Relaxed structures from a DFT study of Zn on Mg's site in MgF2 (P42/mnm)

They can include metastable forms and reference structures, such as a clean host or a free molecule. Learned potentials proposed many of the starting structures, and made any amorphous part.

A periodic cell (F52Mg25Zn), relaxed in r2SCAN:
78
Lattice="9.2388 0 -3.0447 0 4.6194 -9.1341 4.6194 9.2388 0" pbc="T T T"
Mg 6.921 6.937 -10.654
F 10.155 8.329 -10.653
F 8.334 10.141 -10.654
F 10.151 12.948 -10.654
F 8.315 5.541 -10.615
Mg 11.543 11.541 -10.647
Mg 4.621 4.621 -9.134
Mg 9.242 4.617 -9.123
F 1.42 6.042 -9.135
F 6.012 6.027 -9.132
F 10.642 6.022 -9.132
F 3.227 7.843 -9.134
F 7.835 7.844 -9.132
Mg 4.622 9.244 -9.135
Mg 9.242 9.233 -9.132
F 6.021 10.641 -9.135
F 10.636 10.636 -9.128
F 7.844 12.457 -9.135
F 12.459 12.455 -9.131
F 0.928 3.698 -7.573
F 5.531 3.712 -7.614
F 3.71 5.529 -7.611
F 8.329 5.53 -7.607
Mg 2.32 6.936 -7.605
Mg 6.93 6.93 -7.611
F 5.532 8.332 -7.613
F 10.151 8.326 -7.609
F 3.71 10.147 -7.61
F 8.332 10.142 -7.612
F 12.949 10.15 -7.616
Mg 6.941 11.542 -7.612
Mg 11.548 11.549 -7.609
F 3.23 3.213 -6.088
F 7.834 3.224 -6.089
Mg 4.622 4.62 -6.091
Mg 9.238 4.617 -6.088
F 6.021 6.02 -6.09
F 10.638 6.015 -6.093
F 3.225 7.842 -6.086
F 7.844 7.836 -6.089
Mg 4.625 9.241 -6.09
Mg 9.242 9.237 -6.088
F 6.028 10.634 -6.089
F 10.632 10.644 -6.09
Mg 2.314 2.308 -4.568
Mg 6.92 2.317 -4.567
F 0.913 3.707 -4.562
F 5.53 3.716 -4.565
F 10.154 3.712 -4.568
F 3.712 5.531 -4.569
F 8.331 5.524 -4.565
Mg 2.312 6.929 -4.567
Mg 6.934 6.927 -4.567
Mg 11.542 6.922 -4.574
F 5.535 8.328 -4.572
F 10.151 8.328 -4.568
F 8.332 10.145 -4.565
F 12.933 10.158 -4.607
Mg 4.623 9.238 -3.055
F 1.404 1.401 -3.046
F 6.021 1.4 -3.043
F 3.227 3.222 -3.05
F 7.843 3.214 -3.044
Mg 4.62 4.627 -3.046
Mg 9.242 4.613 -3.044
F 6.027 6.015 -3.045
F 10.638 6.014 -3.043
F 3.222 7.835 -3.047
F 7.851 7.83 -3.046
F 12.442 7.817 -3.043
Mg 9.242 9.236 -3.044
F 5.546 8.317 -1.561
F 3.713 0.91 -1.523
Mg 2.321 2.317 -1.531
F 5.529 3.716 -1.525
F 3.707 5.53 -1.524
Mg 6.941 6.921 -1.523
Zn 0 0.001 0.001

A periodic cell (F52Mg25Zn, charge -2), relaxed in r2SCAN:
78
Lattice="9.2388 0 -3.0447 0 4.6194 -9.1341 4.6194 9.2388 0" pbc="T T T"
Mg 6.925 6.9 -10.66
F 10.148 8.344 -10.652
F 8.35 10.116 -10.672
Mg 11.51 11.577 -10.657
F 8.249 5.57 -10.462
F 10.07 12.935 -10.535
Mg 4.624 9.24 -9.154
F 6.203 10.404 -9.161
Mg 4.553 4.664 -9.117
Mg 9.239 4.673 -9.118
F 1.45 6.085 -9.148
F 5.934 6.073 -9.112
F 10.549 6.195 -9.052
F 3.243 7.84 -9.144
F 7.807 7.86 -9.111
Mg 9.227 9.229 -9.138
F 10.626 10.639 -9.132
F 7.912 12.403 -9.12
F 12.485 12.431 -9.116
Zn 4.848 13.089 -9.126
F 12.908 10.138 -7.663
F 5.561 3.762 -7.634
F 3.706 5.531 -7.553
F 8.29 5.537 -7.571
Mg 2.255 6.894 -7.618
Mg 6.898 6.929 -7.614
Mg 11.555 6.972 -7.604
F 5.495 8.315 -7.609
F 10.16 8.391 -7.59
F 8.316 10.142 -7.632
F 3.683 10.155 -7.641
Mg 6.911 11.562 -7.635
Mg 11.537 11.561 -7.617
F 1.44 3.905 -7.009
F 7.811 3.25 -6.115
Mg 4.648 4.587 -6.078
Mg 9.234 4.62 -6.086
F 6.01 6.02 -6.075
F 10.632 6.034 -6.098
F 3.213 7.848 -6.111
F 7.81 7.85 -6.119
Mg 4.598 9.256 -6.123
Mg 9.177 9.298 -6.102
F 6.031 10.619 -6.1
F 10.567 10.705 -6.113
F 3.478 3.026 -6.023
F 12.891 10.188 -4.774
F 5.519 8.327 -4.67
F 10.083 8.322 -4.718
Mg 2.322 2.346 -4.598
Mg 6.951 2.282 -4.572
F 10.153 3.722 -4.583
F 3.69 5.506 -4.584
F 8.299 5.486 -4.597
Mg 6.938 6.95 -4.556
Mg 11.519 6.957 -4.579
F 5.582 3.735 -4.542
F 0.928 3.762 -4.508
F 8.275 10.086 -4.509
F 5.988 1.41 -3.063
F 1.334 1.54 -3.137
Mg 9.229 4.587 -3.06
F 10.624 5.94 -3.062
F 6.043 5.979 -3.065
F 8.087 7.641 -3.119
F 3.261 7.812 -3.07
F 11.863 8.035 -3.052
Mg 9.321 9.16 -3.052
Mg 4.632 9.287 -3.08
F 3.237 3.227 -3.048
F 7.829 3.213 -3.041
Mg 4.625 4.618 -3.047
F 6.013 8.453 -2.122
F 3.714 0.9 -1.571
Mg 2.276 2.267 -1.543
F 5.513 3.682 -1.547
F 3.697 5.533 -1.536
Mg 6.966 6.921 -1.527

A periodic cell (F52Mg25Zn, charge -1, atomic moments summing to 0.7 μB), relaxed in r2SCAN:
78
Lattice="9.2388 0 -3.0447 0 4.6194 -9.1341 4.6194 9.2388 0" pbc="T T T"
F 8.342 10.123 -10.661
Mg 6.91 6.937 -10.648
F 10.162 8.339 -10.638
Mg 11.526 11.528 -10.642
F 10.134 12.941 -10.636
F 8.251 5.6 -10.438
Mg 4.597 4.63 -9.137
Mg 9.235 4.623 -9.107
F 10.654 6.039 -9.113
F 5.957 6.058 -9.113
F 1.503 6.16 -9.144
F 3.27 7.878 -9.141
F 7.802 7.885 -9.114
Mg 9.238 9.225 -9.134
Mg 4.634 9.272 -9.141
F 6.053 10.628 -9.142
F 10.623 10.626 -9.123
F 7.863 12.434 -9.138
F 12.438 12.447 -9.112
Zn 4.66 13.812 -9.141
F 12.949 10.152 -7.655
F 5.528 3.72 -7.63
F 3.716 5.53 -7.592
F 8.325 5.544 -7.585
Mg 2.331 6.948 -7.607
Mg 6.923 6.931 -7.618
F 5.534 8.338 -7.616
F 10.151 8.325 -7.614
F 3.71 10.141 -7.602
F 8.338 10.133 -7.618
Mg 6.959 11.529 -7.603
Mg 11.543 11.548 -7.613
F 1.006 3.617 -7.336
F 3.3 3.17 -6.069
F 7.798 3.267 -6.115
Mg 4.634 4.612 -6.095
Mg 9.234 4.613 -6.094
F 6.024 6.016 -6.095
F 10.633 6.008 -6.107
F 3.236 7.843 -6.087
F 7.843 7.836 -6.098
Mg 4.635 9.239 -6.1
Mg 9.236 9.238 -6.095
F 6.081 10.57 -6.072
F 10.584 10.671 -6.119
F 12.879 10.216 -4.803
Mg 2.326 2.306 -4.58
Mg 6.919 2.312 -4.584
F 5.536 3.712 -4.574
F 10.164 3.72 -4.595
F 3.72 5.526 -4.578
F 8.335 5.513 -4.58
Mg 2.317 6.926 -4.572
Mg 6.944 6.921 -4.574
Mg 11.533 6.907 -4.589
F 5.538 8.306 -4.61
F 10.146 8.32 -4.601
F 8.343 10.132 -4.558
F 0.921 3.705 -4.537
F 1.424 1.414 -3.079
F 6.01 1.411 -3.052
F 3.246 3.224 -3.066
Mg 4.636 4.622 -3.058
Mg 9.239 4.579 -3.054
F 6.078 5.95 -3.082
F 10.605 5.972 -3.05
F 3.21 7.823 -3.078
F 7.924 7.783 -3.082
Mg 4.627 9.239 -3.087
Mg 9.27 9.22 -3.052
F 7.825 3.218 -3.049
F 12.321 7.729 -3.048
F 5.632 8.233 -1.807
F 3.726 0.909 -1.551
F 3.714 5.522 -1.552
Mg 2.338 2.327 -1.546
F 5.532 3.723 -1.53
Mg 6.967 6.906 -1.549

A periodic cell (F52Mg25Zn, charge -1, atomic moments summing to 0.6 μB), relaxed in r2SCAN:
78
Lattice="9.2388 0 -3.0447 0 4.6194 -9.1341 4.6194 9.2388 0" pbc="T T T"
Mg 6.935 6.912 -10.628
F 10.165 8.322 -10.618
F 8.364 10.114 -10.635
Mg 11.54 11.531 -10.625
F 10.129 12.924 -10.608
F 8.283 5.581 -10.447
Mg 4.604 4.621 -9.11
Mg 9.229 4.625 -9.079
F 5.98 6.033 -9.092
F 10.66 6.027 -9.089
F 1.494 6.149 -9.124
F 3.269 7.871 -9.118
F 7.814 7.868 -9.091
Mg 9.254 9.208 -9.11
Mg 4.642 9.255 -9.118
F 6.075 10.598 -9.116
F 10.644 10.609 -9.105
F 7.865 12.427 -9.113
F 12.432 12.451 -9.086
Zn 4.782 13.691 -9.112
F 5.53 3.701 -7.603
F 3.726 5.521 -7.565
F 8.334 5.539 -7.554
Mg 2.332 6.932 -7.586
Mg 6.929 6.921 -7.593
F 5.534 8.316 -7.595
F 10.155 8.304 -7.587
F 3.73 10.147 -7.582
F 8.364 10.124 -7.596
F 12.961 10.151 -7.632
Mg 6.978 11.505 -7.572
Mg 11.548 11.538 -7.59
F 1.024 3.575 -7.24
F 7.812 3.247 -6.086
Mg 4.645 4.596 -6.067
Mg 9.243 4.604 -6.065
F 6.036 5.999 -6.07
F 10.651 5.992 -6.08
F 3.235 7.838 -6.067
F 7.841 7.833 -6.075
Mg 4.642 9.227 -6.081
Mg 9.247 9.224 -6.067
F 10.617 10.64 -6.089
F 3.321 3.148 -6.038
F 6.109 10.534 -6.043
F 12.917 10.192 -4.729
Mg 2.332 2.295 -4.554
F 10.167 3.707 -4.569
F 8.349 5.513 -4.554
Mg 2.326 6.91 -4.55
Mg 11.548 6.903 -4.562
F 5.529 8.289 -4.585
F 10.14 8.297 -4.575
Mg 6.946 2.285 -4.55
F 0.922 3.692 -4.505
F 5.552 3.689 -4.55
F 3.738 5.515 -4.549
Mg 6.948 6.915 -4.549
F 8.358 10.125 -4.53
F 1.432 1.398 -3.053
F 6.101 5.924 -3.057
F 3.198 7.829 -3.059
F 7.918 7.78 -3.052
Mg 4.618 9.24 -3.062
F 6.022 1.391 -3.025
F 3.25 3.216 -3.038
F 7.832 3.216 -3.023
Mg 4.653 4.6 -3.032
Mg 9.251 4.573 -3.03
F 10.629 5.958 -3.027
F 12.304 7.769 -3.03
Mg 9.277 9.209 -3.025
F 5.617 8.184 -1.819
F 3.734 0.903 -1.523
Mg 2.339 2.317 -1.521
F 5.54 3.697 -1.502
F 3.738 5.522 -1.527
Mg 6.981 6.883 -1.523

A periodic cell (F52Mg25Zn, charge -2), relaxed in r2SCAN:
78
Lattice="9.2388 0 -3.0447 0 4.6194 -9.1341 4.6194 9.2388 0" pbc="T T T"
F 8.356 10.145 -10.687
F 10.139 12.981 -10.665
Mg 6.951 6.952 -10.639
F 10.159 8.382 -10.599
Mg 11.592 11.613 -10.642
F 8.288 5.654 -10.399
F 1.326 6.397 -9.224
F 3.255 7.893 -9.154
F 6.094 10.548 -9.159
F 8.01 12.336 -9.18
F 7.622 3.376 -9.055
Mg 4.617 4.627 -9.129
Mg 9.249 4.574 -9.132
F 10.671 6.024 -9.091
F 5.968 6.065 -9.112
F 7.783 7.947 -9.095
Mg 4.623 9.264 -9.139
Mg 9.232 9.295 -9.122
F 10.657 10.653 -9.131
Zn 5.317 13.561 -8.84
F 12.987 10.223 -7.661
F 5.488 3.738 -7.572
F 3.718 5.576 -7.611
F 8.34 5.589 -7.587
Mg 2.274 6.941 -7.631
Mg 6.925 6.946 -7.615
Mg 11.536 6.967 -7.604
F 5.485 8.287 -7.628
F 10.122 8.364 -7.603
F 3.713 10.143 -7.601
F 8.368 10.219 -7.623
Mg 6.862 11.582 -7.608
Mg 11.525 11.584 -7.589
F 5.313 12.071 -6.552
F 3.241 3.227 -6.082
F 7.799 3.308 -6.089
Mg 4.599 4.643 -6.079
Mg 9.211 4.713 -6.061
F 6.023 6.023 -6.085
F 10.621 6.107 -6.062
F 7.843 7.838 -6.078
F 3.201 7.87 -6.095
Mg 4.663 9.246 -6.091
Mg 9.184 9.299 -6.074
F 10.611 10.679 -6.101
F 6.389 10.168 -5.985
F 12.908 10.235 -4.733
Mg 2.245 2.319 -4.637
Mg 6.952 2.315 -4.554
F 5.532 3.722 -4.575
F 10.186 3.83 -4.612
F 3.723 5.569 -4.554
Mg 6.913 6.954 -4.554
Mg 11.565 6.997 -4.553
F 5.437 8.243 -4.558
F 10.132 8.371 -4.584
F 8.323 5.567 -4.537
F 8.413 10.236 -4.501
F 0.967 3.825 -4.384
F 1.414 1.43 -3.09
F 3.245 3.244 -3.082
Mg 4.633 4.626 -3.051
F 6.088 5.942 -3.064
F 7.899 7.836 -3.083
F 3.177 7.89 -3.074
F 6.026 1.44 -3.019
F 7.833 3.272 -3.039
Mg 9.278 4.61 -3.043
F 10.64 6.027 -3.031
F 12.383 7.824 -3.045
Mg 4.595 9.282 -3.035
Mg 9.264 9.271 -3.033
F 5.611 8.22 -1.836
Mg 2.315 2.385 -1.582
F 3.689 0.929 -1.513
F 5.518 3.709 -1.532
F 3.722 5.556 -1.547
Mg 6.973 6.918 -1.537

A periodic cell (F128Mg63Zn), relaxed in r2SCAN:
192
Lattice="-9.2388 -9.2388 0 9.2388 -9.2388 0 0 -9.2388 12.1788" pbc="T T T"
F 1.417 -17.055 -0.001
F -1.398 -15.264 0.001
Mg 0 -13.861 0
F -3.22 -12.459 0
F 1.399 -12.46 0
F -6.017 -10.641 -0.001
F -1.399 -10.639 0
F 3.219 -10.639 0
Mg -4.619 -9.239 0
Mg 0 -9.239 0
Mg 4.619 -9.239 0.001
Zn 9.237 -9.237 0
F -3.22 -7.839 0
F 1.399 -7.84 0
F 6.019 -7.839 0.002
F -6.017 -6.017 0
F -1.399 -6.018 0
F 3.219 -6.019 0
Mg -4.62 -4.619 0
Mg 0 -4.618 0
Mg 4.619 -4.62 0
F -3.223 -3.222 0.001
F 1.399 -3.217 -0.001
F -1.419 -1.421 0.001
Mg -2.321 -16.16 1.524
Mg 2.317 -16.161 1.529
F -3.714 -14.765 1.523
F 0.911 -14.767 1.524
F -5.526 -12.952 1.523
F -0.911 -12.949 1.522
F 3.709 -12.949 1.523
Mg -6.92 -11.555 1.522
Mg 6.921 -11.556 1.532
Mg -2.31 -11.549 1.522
Mg 2.309 -11.549 1.522
F 5.527 -10.151 1.524
F -3.708 -10.149 1.522
F 0.91 -10.15 1.522
F -5.527 -8.328 1.523
F -0.91 -8.328 1.522
F 3.708 -8.329 1.523
Mg -2.31 -6.929 1.522
Mg 2.309 -6.929 1.522
F -3.709 -5.53 1.523
F 0.91 -5.529 1.522
F -0.912 -3.711 1.524
F -0.927 -17.556 1.563
F -8.313 -10.16 1.562
F -3.225 -17.075 3.048
F 1.4 -17.075 3.046
F -1.404 -15.254 3.047
Mg -4.62 -13.858 3.048
Mg -0.001 -13.858 3.046
Mg 4.619 -13.859 3.046
F -7.835 -12.462 3.046
F -3.22 -12.459 3.045
F 1.399 -12.459 3.045
F -6.014 -10.642 3.047
F -1.399 -10.639 3.044
F 3.219 -10.639 3.045
F 7.837 -10.642 3.048
Mg -4.618 -9.239 3.045
Mg 0 -9.239 3.043
Mg 4.618 -9.239 3.046
F -3.22 -7.839 3.045
F 1.399 -7.84 3.044
F -1.399 -6.019 3.045
F 3.22 -6.019 3.045
Mg 0.001 -4.62 3.046
Mg 0.001 -18.479 3.056
F 3.222 -15.256 3.051
F 6.016 -12.462 3.053
F 0.912 -19.39 4.574
F -0.912 -17.567 4.574
F 3.709 -17.568 4.567
Mg -2.311 -16.168 4.569
Mg 2.31 -16.168 4.57
F -3.71 -14.769 4.569
F 0.91 -14.769 4.568
F 5.53 -14.769 4.568
F -5.529 -12.949 4.569
F -0.91 -12.948 4.568
F 3.708 -12.948 4.568
F 8.329 -12.948 4.568
Mg -6.928 -11.55 4.569
Mg -2.31 -11.549 4.566
Mg 2.309 -11.549 4.567
Mg 6.929 -11.55 4.571
F -3.709 -10.149 4.567
F 0.91 -10.15 4.565
F 5.529 -10.149 4.568
F -0.911 -8.329 4.565
F 3.708 -8.329 4.568
Mg -2.31 -6.929 4.567
Mg 2.309 -6.929 4.566
F 0.91 -5.53 4.567
F -1.399 -19.877 6.092
Mg 0 -18.478 6.094
F -3.221 -17.078 6.091
F 1.399 -17.079 6.091
F -6.019 -15.258 6.088
F -1.4 -15.258 6.091
F 3.22 -15.258 6.091
Mg -4.62 -13.859 6.09
Mg 0 -13.859 6.09
Mg 4.619 -13.859 6.089
F -7.839 -12.46 6.09
F -3.22 -12.459 6.088
F 1.4 -12.46 6.089
F 6.018 -12.46 6.092
F -6.018 -10.639 6.091
F -1.399 -10.638 6.088
F 3.22 -10.639 6.089
Mg -4.62 -9.239 6.09
Mg 0 -9.239 6.086
Mg 4.619 -9.239 6.09
F -3.221 -7.84 6.089
F 1.399 -7.84 6.088
F -1.4 -6.019 6.089
Mg 0 -4.62 6.09
F -0.91 -22.187 7.612
Mg -2.31 -20.788 7.613
Mg 2.309 -20.788 7.612
F -3.709 -19.388 7.612
F 0.91 -19.389 7.614
F -5.53 -17.568 7.612
F -0.911 -17.567 7.614
F 3.708 -17.568 7.611
Mg -6.929 -16.168 7.608
Mg -2.31 -16.168 7.612
Mg 2.309 -16.168 7.613
Mg 6.928 -16.168 7.611
F -8.329 -14.769 7.612
F -3.709 -14.769 7.611
F 0.91 -14.769 7.612
F 5.529 -14.769 7.61
F -5.53 -12.948 7.611
F -0.91 -12.948 7.611
F 3.709 -12.949 7.61
Mg -2.31 -11.549 7.609
Mg 2.311 -11.55 7.61
F 0.912 -10.151 7.605
F -3.709 -10.149 7.612
F -0.912 -8.328 7.605
Mg -0.001 -23.097 9.134
F -3.22 -21.698 9.134
F 1.399 -21.698 9.134
F -1.399 -19.878 9.135
F 3.219 -19.878 9.135
Mg -4.618 -18.478 9.134
Mg 0 -18.478 9.136
Mg 4.618 -18.478 9.134
F -7.837 -17.077 9.132
F -3.22 -17.078 9.135
F 1.399 -17.078 9.135
F 6.014 -17.075 9.132
F -6.016 -15.256 9.127
F -1.399 -15.258 9.134
F 3.22 -15.258 9.134
F 7.835 -15.255 9.133
Mg -4.619 -13.858 9.133
Mg 0 -13.859 9.134
Mg 4.619 -13.859 9.131
F -3.223 -12.461 9.127
F 1.403 -12.463 9.133
F -1.4 -10.643 9.132
F 3.225 -10.642 9.132
Mg 0.001 -9.24 9.123
F 8.311 -17.558 10.616
Mg -6.921 -16.16 10.648
Mg -2.319 -11.556 10.649
F 0.924 -10.161 10.618
F 0.912 -24.006 10.655
F -0.911 -22.188 10.657
F 3.709 -22.187 10.656
Mg -2.31 -20.788 10.657
Mg 2.309 -20.788 10.657
F -3.708 -19.388 10.656
F 0.91 -19.389 10.657
F 5.526 -19.389 10.655
F -5.527 -17.566 10.655
F -0.91 -17.567 10.657
F 3.708 -17.568 10.657
Mg -2.31 -16.168 10.657
Mg 2.309 -16.168 10.657
Mg 6.918 -16.161 10.656
F -3.709 -14.768 10.656
F 0.91 -14.768 10.657
F 5.525 -14.765 10.656
F 3.713 -12.952 10.655
F -0.912 -12.95 10.655
Mg 2.319 -11.556 10.656

A periodic cell (F128Mg63Zn, charge -2), relaxed in r2SCAN:
192
Lattice="-9.2388 -9.2388 0 9.2388 -9.2388 0 0 -9.2388 12.1788" pbc="T T T"
F 1.435 -17.02 -0.001
F -1.423 -15.231 0.001
Mg -0.001 -13.873 -0.001
F -3.208 -12.466 0.002
F -1.384 -10.644 -0.001
F 3.208 -10.638 -0.001
Mg -4.632 -9.22 0.002
Mg -0.005 -9.236 0
F -3.221 -7.824 -0.001
F 1.383 -7.838 -0.001
F 5.977 -7.819 0.001
F -6.014 -6.023 -0.001
F -1.394 -6.015 -0.001
F 3.219 -6.032 -0.001
Mg -4.645 -4.645 -0.001
Mg 4.628 -4.638 -0.001
Zn 0.221 -0.798 0.023
Mg -2.296 -16.193 1.523
Mg 2.254 -16.22 1.523
F -3.7 -14.775 1.534
F 0.923 -14.726 1.53
F -5.492 -12.975 1.53
F -0.905 -12.936 1.526
F 3.698 -12.946 1.528
Mg -2.309 -11.554 1.519
Mg -6.903 -11.548 1.509
Mg 2.31 -11.545 1.525
Mg 6.894 -11.517 1.525
F -3.648 -10.111 1.509
F 0.906 -10.143 1.52
F -0.918 -8.327 1.52
F 3.686 -8.336 1.508
Mg -2.313 -6.917 1.522
Mg 2.309 -6.928 1.516
F 0.875 -5.568 1.538
F -3.718 -5.54 1.532
F -0.936 -3.717 1.52
F 5.381 -10.215 1.635
F -5.504 -8.329 1.552
F -0.976 -17.517 1.728
F -7.804 -9.998 2.143
F 3.229 -15.258 3.043
Mg 0 -13.863 3.05
Mg 4.611 -13.86 3.036
F -7.806 -12.509 3.048
F -1.391 -10.639 3.042
Mg -4.602 -9.262 3.045
Mg -0.002 -9.236 3.038
F -3.214 -7.836 3.049
F 1.397 -7.842 3.045
F -1.404 -6.013 3.049
F 3.22 -6.027 3.045
Mg -0.008 -4.602 3.036
Mg 0.006 -18.433 3.064
F -3.298 -17.035 3.076
F 1.318 -16.916 3.133
F -1.434 -15.205 3.076
Mg -4.619 -13.849 3.054
F -3.21 -12.451 3.056
F 6.013 -12.47 3.063
F 1.387 -12.447 3.052
F -5.743 -10.832 3.125
F 7.845 -10.652 3.072
F 3.164 -10.619 3.076
Mg 4.566 -9.212 3.069
Mg -6.923 -11.526 4.532
F -0.948 -17.564 4.624
F 3.693 -17.581 4.555
Mg -2.322 -16.161 4.56
Mg 2.316 -16.139 4.579
F -3.71 -14.751 4.584
F 5.524 -14.764 4.564
F 0.927 -14.714 4.601
F -5.556 -12.997 4.601
F -0.906 -12.931 4.576
F 3.7 -12.95 4.562
F 8.315 -12.944 4.564
Mg 2.292 -11.554 4.587
Mg -2.304 -11.544 4.57
Mg 6.924 -11.529 4.565
F -3.641 -10.099 4.593
F 0.897 -10.145 4.558
F 5.512 -10.133 4.579
F -0.916 -8.321 4.551
F 3.671 -8.324 4.594
Mg -2.314 -6.92 4.566
Mg 2.296 -6.908 4.563
F 0.895 -5.525 4.564
F 0.913 -19.374 4.666
Mg -0.009 -23.074 6.077
F 1.391 -21.681 6.067
F -1.404 -19.87 6.096
Mg -4.631 -18.468 6.097
Mg -0.01 -18.459 6.106
F 5.998 -17.051 6.081
F -3.248 -17.05 6.096
F 1.386 -17.047 6.107
F -6.01 -15.263 6.089
F 3.23 -15.261 6.094
F -1.411 -15.245 6.095
F 7.834 -15.244 6.084
Mg -4.623 -13.85 6.098
Mg 4.62 -13.854 6.08
Mg -0.008 -13.843 6.101
F 1.398 -12.455 6.108
F -3.227 -12.446 6.092
F 6.011 -12.448 6.084
F -6.003 -10.646 6.087
F -1.397 -10.64 6.082
F 3.232 -10.649 6.089
Mg -4.623 -9.232 6.077
Mg -0.006 -9.224 6.073
F 1.384 -7.808 6.072
F 0.915 -10.142 7.516
F -0.908 -22.166 7.604
Mg -2.31 -20.778 7.605
Mg 2.29 -20.786 7.588
F 0.893 -19.38 7.619
F -3.658 -19.342 7.581
F -5.546 -17.583 7.625
F -0.92 -17.555 7.627
F 3.678 -17.562 7.579
Mg -2.321 -16.157 7.61
Mg 2.3 -16.151 7.616
Mg 6.924 -16.164 7.617
Mg -6.929 -16.142 7.604
F -3.719 -14.761 7.615
F 0.891 -14.774 7.615
F 5.534 -14.758 7.59
F -8.314 -14.716 7.578
F 3.695 -12.99 7.582
F -5.544 -12.948 7.616
F -0.921 -12.947 7.613
Mg -2.313 -11.531 7.613
Mg 2.315 -11.533 7.642
F -3.721 -10.133 7.598
F -0.941 -8.327 7.556
Mg 0 -23.1 9.127
F -3.204 -21.698 9.12
F 1.387 -21.684 9.125
F -1.396 -19.876 9.135
F 3.164 -19.855 9.097
Mg -4.602 -18.5 9.135
Mg -0.006 -18.475 9.139
Mg 4.569 -18.449 9.105
F -3.217 -17.076 9.128
F 1.398 -17.084 9.132
F 5.949 -17.039 9.102
F -7.907 -16.942 9.052
F -6.012 -15.256 9.136
F -1.41 -15.252 9.129
F 3.222 -15.267 9.133
F 7.808 -15.207 9.102
Mg -4.633 -13.857 9.141
Mg 4.632 -13.863 9.123
Mg -0.007 -13.847 9.142
F -3.228 -12.472 9.112
F 1.446 -12.528 9.122
F 3.472 -10.818 9.059
F -1.397 -10.655 9.109
Mg 0.001 -9.199 9.114
F 1.375 -10.047 10.073
F 5.378 -19.455 10.539
F 8.268 -17.52 10.457
F 0.921 -23.967 10.646
F 3.696 -22.182 10.649
Mg 2.309 -20.779 10.649
F -5.508 -17.57 10.628
F -3.72 -14.779 10.643
F 0.871 -14.816 10.639
F 5.543 -14.78 10.648
F 3.76 -12.976 10.64
F -0.905 -22.171 10.65
Mg -2.313 -20.79 10.659
F -3.658 -19.354 10.672
F 0.903 -19.381 10.658
F -0.917 -17.563 10.657
F 3.689 -17.576 10.669
Mg -6.984 -16.217 10.656
Mg -2.315 -16.156 10.657
Mg 2.311 -16.172 10.661
Mg 6.947 -16.196 10.658
F -0.931 -12.951 10.656
Mg 2.352 -11.563 10.661
Mg -2.353 -11.523 10.651
F 1.386 -21.68 12.176
F -5.892 -19.951 12.176
F 7.218 -19.66 12.172
Mg 4.686 -18.535 12.177
Mg 0.017 -13.832 12.177
F 1.619 -12.708 12.167
F -3.24 -12.546 12.177
